Relaxed structures: CoNi2Si6

In CoNi2Si6, every Ni atom was replaced by Pd or Pt. Each began in the structure of CoNi2Si6, and the atoms and the lattice relaxed within its symmetry.

CoPd2Si6 (Immm), held on the lattice of CoNi2Si6, relaxed in PBEsol (Quantum ESPRESSO):
{"group": "Immm", "cell": {"a": 3.782, "b": 5.332, "c": 11.344}, "sites": [["Co", "2a", 0, 0, 0], ["Pd", "4i", 0, 0, 0.3343], ["Si", "4h", 0, 0.2713, 0.5], ["Si", "8l", 0, 0.2383, 0.158]]}
